C3H3N7S3 (P-1)

This crystal was built from C3H3N7O3 (P-1) by replacing O by S.

Structure relaxed by r2SCAN+D3(BJ) in our DFT code. Also run on that structure: the hybrid HSE06+D3(BJ) (our DFT code).

Computing times, on virtual CPUs of a shared Intel Xeon server
Method | k-points | One run
r2SCAN+D3(BJ) (our DFT code) | 5×3×3 | 3.2 min on 1 CPU
r2SCAN+D3(BJ) (VASP) | 5×3×3 | not given
r2SCAN+D4 (VASP) | 5×3×3 | not given
revPBE0 (our DFT code) | 3×2×2 | 83 s on 2 CPUs
HSE06+D3(BJ) (our DFT code) | 3×2×2 | 89 s on 2 CPUs
One run is the wall time to compute the 32-atom cell from scratch, at fixed geometry with those k-points, plus any analysis of its bands, orbitals and charges, which differs between methods. Semilocal runs correct the energies, forces and stresses of HSE06+D3(BJ) (our DFT code) for a coarse k-mesh, and a single run's time leaves them out.

The cell's proportions changed by 35% as it relaxed. The formation energy's elemental references include diamond-cubic C and the S8 molecule. The HSE06+D3(BJ) k-mesh is coarse, which can put its gap about 0.1 eV off.

The crystal is triclinic, P-1 (No. 2), with a = 5.113 Å, b = 9.353 Å, c = 10.047 Å, α = 112.5°, β = 93.1°, γ = 100.4°. Its sites are H 2i (0.417, 0.216, 0.6448), 2i (0.755, 0.072, 0.2543), 2i (0.473, 0.073, 0.3543); C 2i (0.016, 0.223, 0.7004), 2i (0.140, 0.832, 0.5157), 2i (0.674, 0.136, 0.3526); N 2i (0.215, 0.799, 0.3803), 2i (0.215, 0.205, 0.6184), 2i (0.118, 0.170, 0.4792), 2i (0.375, 0.288, 0.2309), 2i (0.065, 0.259, 0.8467), 2i (0.130, 0.721, 0.0854), 2i (0.283, 0.698, 0.0078); S 2i (0.644, 0.329, 0.3593), 2i (0.229, 0.108, 0.1175), 2i (0.293, 0.454, 0.2386).

Method | Band gap (eV) | Formation energy (eV/atom) | Volume per atom (Å³)
r2SCAN+D3(BJ) | 0.95 | 0.285 | 13.53
HSE06+D3(BJ) | 1.70 | n/a | n/a

In r2SCAN+D3(BJ) the gap is indirect; the valence edge is mainly S p; the conduction edge is mainly S p and N p. revPBE0 typically makes a semiconductor's gap 0.6 eV too wide. The hybrid revPBE0 in our DFT code disagrees on the band gap, giving 2.45 eV. The machine-learned potential SevenNet-0+D3(BJ) has no result, as it relaxes the crystal to another structure.

In r2SCAN+D3(BJ) it is unstable against its elements.